Relaxed structures: NbRh2Al3

Biaxial strain was applied to NbRh2Al3 in the (001) plane. Positive strain is tensile. Indices refer to the conventional cell of the ordered crystal (P4/mmm). The atoms and the rest of the lattice relaxed, so that the only stress is the imposed one.

NbRh2Al3 (P4/mmm), relaxed in LDA (VASP):
{"group": "P4/mmm", "cell": {"a": 2.925, "c": 9.815}, "sites": [["Al", "1d", 0.5, 0.5, 0.5], ["Al", "2h", 0.5, 0.5, 0.1963], ["Nb", "1a", 0, 0, 0], ["Rh", "2g", 0, 0, 0.3468]]}

NbRh2Al3 (P4/mmm), relaxed in r2SCAN+rVV10 (VASP):
{"group": "P4/mmm", "cell": {"a": 2.949, "c": 9.888}, "sites": [["Al", "1d", 0.5, 0.5, 0.5], ["Al", "2h", 0.5, 0.5, 0.1973], ["Nb", "1a", 0, 0, 0], ["Rh", "2g", 0, 0, 0.3473]]}

NbRh2Al3 (P4/mmm), relaxed in OFR2 (VASP):
{"group": "P4/mmm", "cell": {"a": 2.937, "c": 9.883}, "sites": [["Al", "1d", 0.5, 0.5, 0.5], ["Al", "2h", 0.5, 0.5, 0.1966], ["Nb", "1a", 0, 0, 0], ["Rh", "2g", 0, 0, 0.347]]}

NbRh2Al3 (P4/mmm), -2% biaxial strain in the (001) plane, relaxed in r2SCAN (our DFT code):
{"group": "P4/mmm", "cell": {"a": 2.89, "c": 10.127}, "sites": [["Al", "1d", 0.5, 0.5, 0.5], ["Al", "2h", 0.5, 0.5, 0.1974], ["Nb", "1a", 0, 0, 0], ["Rh", "2g", 0, 0, 0.3476]]}

NbRh2Al3 (P4/mmm), -2% biaxial strain in the (001) plane, relaxed in PBEsol (our DFT code):
{"group": "P4/mmm", "cell": {"a": 2.88, "c": 10.117}, "sites": [["Al", "1d", 0.5, 0.5, 0.5], ["Al", "2h", 0.5, 0.5, 0.1962], ["Nb", "1a", 0, 0, 0], ["Rh", "2g", 0, 0, 0.3471]]}

NbRh2Al3 (P4/mmm), -2% biaxial strain in the (001) plane, relaxed in r2SCAN+rVV10 (VASP):
{"group": "P4/mmm", "cell": {"a": 2.89, "c": 10.113}, "sites": [["Al", "1d", 0.5, 0.5, 0.5], ["Al", "2h", 0.5, 0.5, 0.1974], ["Nb", "1a", 0, 0, 0], ["Rh", "2g", 0, 0, 0.3477]]}

NbRh2Al3 (P4/mmm), -2% biaxial strain in the (001) plane, relaxed in OFR2 (VASP):
{"group": "P4/mmm", "cell": {"a": 2.879, "c": 10.128}, "sites": [["Al", "1d", 0.5, 0.5, 0.5], ["Al", "2h", 0.5, 0.5, 0.1967], ["Nb", "1a", 0, 0, 0], ["Rh", "2g", 0, 0, 0.3474]]}

NbRh2Al3 (P4/mmm), -2% biaxial strain in the (001) plane, relaxed in HSE06 (our DFT code):
{"group": "P4/mmm", "cell": {"a": 2.885, "c": 10.066}, "sites": [["Al", "1d", 0.5, 0.5, 0.5], ["Al", "2h", 0.5, 0.5, 0.1964], ["Nb", "1a", 0, 0, 0], ["Rh", "2g", 0, 0, 0.3479]]}

NbRh2Al3 (P4/mmm), -1% biaxial strain in the (001) plane, relaxed in r2SCAN (our DFT code):
{"group": "P4/mmm", "cell": {"a": 2.919, "c": 10.009}, "sites": [["Al", "1d", 0.5, 0.5, 0.5], ["Al", "2h", 0.5, 0.5, 0.1974], ["Nb", "1a", 0, 0, 0], ["Rh", "2g", 0, 0, 0.3475]]}

NbRh2Al3 (P4/mmm), -1% biaxial strain in the (001) plane, relaxed in PBEsol (our DFT code):
{"group": "P4/mmm", "cell": {"a": 2.91, "c": 9.98}, "sites": [["Al", "1d", 0.5, 0.5, 0.5], ["Al", "2h", 0.5, 0.5, 0.1961], ["Nb", "1a", 0, 0, 0], ["Rh", "2g", 0, 0, 0.3469]]}

NbRh2Al3 (P4/mmm), -1% biaxial strain in the (001) plane, relaxed in r2SCAN+rVV10 (VASP):
{"group": "P4/mmm", "cell": {"a": 2.919, "c": 9.995}, "sites": [["Al", "1d", 0.5, 0.5, 0.5], ["Al", "2h", 0.5, 0.5, 0.1973], ["Nb", "1a", 0, 0, 0], ["Rh", "2g", 0, 0, 0.3475]]}

NbRh2Al3 (P4/mmm), -1% biaxial strain in the (001) plane, relaxed in OFR2 (VASP):
{"group": "P4/mmm", "cell": {"a": 2.908, "c": 9.992}, "sites": [["Al", "1d", 0.5, 0.5, 0.5], ["Al", "2h", 0.5, 0.5, 0.1967], ["Nb", "1a", 0, 0, 0], ["Rh", "2g", 0, 0, 0.3473]]}

NbRh2Al3 (P4/mmm), -1% biaxial strain in the (001) plane, relaxed in HSE06 (our DFT code):
{"group": "P4/mmm", "cell": {"a": 2.915, "c": 9.955}, "sites": [["Al", "1d", 0.5, 0.5, 0.5], ["Al", "2h", 0.5, 0.5, 0.1963], ["Nb", "1a", 0, 0, 0], ["Rh", "2g", 0, 0, 0.3477]]}

NbRh2Al3 (P4/mmm), +1% biaxial strain in the (001) plane, relaxed in r2SCAN (our DFT code):
{"group": "P4/mmm", "cell": {"a": 2.978, "c": 9.799}, "sites": [["Al", "1d", 0.5, 0.5, 0.5], ["Al", "2h", 0.5, 0.5, 0.1972], ["Nb", "1a", 0, 0, 0], ["Rh", "2g", 0, 0, 0.347]]}

NbRh2Al3 (P4/mmm), +1% biaxial strain in the (001) plane, relaxed in PBEsol (our DFT code):
{"group": "P4/mmm", "cell": {"a": 2.968, "c": 9.765}, "sites": [["Al", "1d", 0.5, 0.5, 0.5], ["Al", "2h", 0.5, 0.5, 0.1961], ["Nb", "1a", 0, 0, 0], ["Rh", "2g", 0, 0, 0.3465]]}

NbRh2Al3 (P4/mmm), +1% biaxial strain in the (001) plane, relaxed in r2SCAN+rVV10 (VASP):
{"group": "P4/mmm", "cell": {"a": 2.978, "c": 9.783}, "sites": [["Al", "1d", 0.5, 0.5, 0.5], ["Al", "2h", 0.5, 0.5, 0.1972], ["Nb", "1a", 0, 0, 0], ["Rh", "2g", 0, 0, 0.347]]}

NbRh2Al3 (P4/mmm), +1% biaxial strain in the (001) plane, relaxed in OFR2 (VASP):
{"group": "P4/mmm", "cell": {"a": 2.967, "c": 9.772}, "sites": [["Al", "1d", 0.5, 0.5, 0.5], ["Al", "2h", 0.5, 0.5, 0.1964], ["Nb", "1a", 0, 0, 0], ["Rh", "2g", 0, 0, 0.3467]]}

NbRh2Al3 (P4/mmm), +1% biaxial strain in the (001) plane, relaxed in HSE06 (our DFT code):
{"group": "P4/mmm", "cell": {"a": 2.974, "c": 9.745}, "sites": [["Al", "1d", 0.5, 0.5, 0.5], ["Al", "2h", 0.5, 0.5, 0.1961], ["Nb", "1a", 0, 0, 0], ["Rh", "2g", 0, 0, 0.3471]]}

NbRh2Al3 (P4/mmm), +2% biaxial strain in the (001) plane, relaxed in r2SCAN (our DFT code):
{"group": "P4/mmm", "cell": {"a": 3.008, "c": 9.703}, "sites": [["Al", "1d", 0.5, 0.5, 0.5], ["Al", "2h", 0.5, 0.5, 0.1972], ["Nb", "1a", 0, 0, 0], ["Rh", "2g", 0, 0, 0.3466]]}

NbRh2Al3 (P4/mmm), +2% biaxial strain in the (001) plane, relaxed in PBEsol (our DFT code):
{"group": "P4/mmm", "cell": {"a": 2.998, "c": 9.664}, "sites": [["Al", "1d", 0.5, 0.5, 0.5], ["Al", "2h", 0.5, 0.5, 0.1961], ["Nb", "1a", 0, 0, 0], ["Rh", "2g", 0, 0, 0.3462]]}

NbRh2Al3 (P4/mmm), +2% biaxial strain in the (001) plane, relaxed in LDA (VASP):
{"group": "P4/mmm", "cell": {"a": 2.983, "c": 9.604}, "sites": [["Al", "1d", 0.5, 0.5, 0.5], ["Al", "2h", 0.5, 0.5, 0.1963], ["Nb", "1a", 0, 0, 0], ["Rh", "2g", 0, 0, 0.3462]]}

NbRh2Al3 (P4/mmm), +2% biaxial strain in the (001) plane, relaxed in r2SCAN+rVV10 (VASP):
{"group": "P4/mmm", "cell": {"a": 3.008, "c": 9.688}, "sites": [["Al", "1d", 0.5, 0.5, 0.5], ["Al", "2h", 0.5, 0.5, 0.1971], ["Nb", "1a", 0, 0, 0], ["Rh", "2g", 0, 0, 0.3466]]}

NbRh2Al3 (P4/mmm), +2% biaxial strain in the (001) plane, relaxed in OFR2 (VASP):
{"group": "P4/mmm", "cell": {"a": 2.996, "c": 9.667}, "sites": [["Al", "1d", 0.5, 0.5, 0.5], ["Al", "2h", 0.5, 0.5, 0.1962], ["Nb", "1a", 0, 0, 0], ["Rh", "2g", 0, 0, 0.3464]]}

NbRh2Al3 (P4/mmm), +2% biaxial strain in the (001) plane, relaxed in HSE06 (our DFT code):
{"group": "P4/mmm", "cell": {"a": 3.003, "c": 9.658}, "sites": [["Al", "1d", 0.5, 0.5, 0.5], ["Al", "2h", 0.5, 0.5, 0.196], ["Nb", "1a", 0, 0, 0], ["Rh", "2g", 0, 0, 0.3467]]}

NbRh2Al3 (P4/mmm), +2% biaxial strain in the (001) plane, other dimensions held, relaxed in r2SCAN (our DFT code):
{"group": "P4/mmm", "cell": {"a": 3.008, "c": 9.906}, "sites": [["Al", "1d", 0.5, 0.5, 0.5], ["Al", "2h", 0.5, 0.5, 0.1982], ["Nb", "1a", 0, 0, 0], ["Rh", "2g", 0, 0, 0.3474]]}

NbRh2Al3 (P4/mmm), +2% biaxial strain in the (001) plane, other dimensions held, relaxed in PBEsol (our DFT code):
{"group": "P4/mmm", "cell": {"a": 2.998, "c": 9.873}, "sites": [["Al", "1d", 0.5, 0.5, 0.5], ["Al", "2h", 0.5, 0.5, 0.1971], ["Nb", "1a", 0, 0, 0], ["Rh", "2g", 0, 0, 0.3469]]}

NbRh2Al3 (P4/mmm), +2% biaxial strain in the (001) plane, other dimensions held, relaxed in r2SCAN+rVV10 (VASP):
{"group": "P4/mmm", "cell": {"a": 3.008, "c": 9.889}, "sites": [["Al", "1d", 0.5, 0.5, 0.5], ["Al", "2h", 0.5, 0.5, 0.1981], ["Nb", "1a", 0, 0, 0], ["Rh", "2g", 0, 0, 0.3474]]}

NbRh2Al3 (P4/mmm), +2% biaxial strain in the (001) plane, other dimensions held, relaxed in OFR2 (VASP):
{"group": "P4/mmm", "cell": {"a": 2.996, "c": 9.882}, "sites": [["Al", "1d", 0.5, 0.5, 0.5], ["Al", "2h", 0.5, 0.5, 0.1975], ["Nb", "1a", 0, 0, 0], ["Rh", "2g", 0, 0, 0.3472]]}

NbRh2Al3 (P4/mmm), +2% biaxial strain in the (001) plane, other dimensions held, relaxed in HSE06 (our DFT code):
{"group": "P4/mmm", "cell": {"a": 3.003, "c": 9.838}, "sites": [["Al", "1d", 0.5, 0.5, 0.5], ["Al", "2h", 0.5, 0.5, 0.1969], ["Nb", "1a", 0, 0, 0], ["Rh", "2g", 0, 0, 0.3474]]}
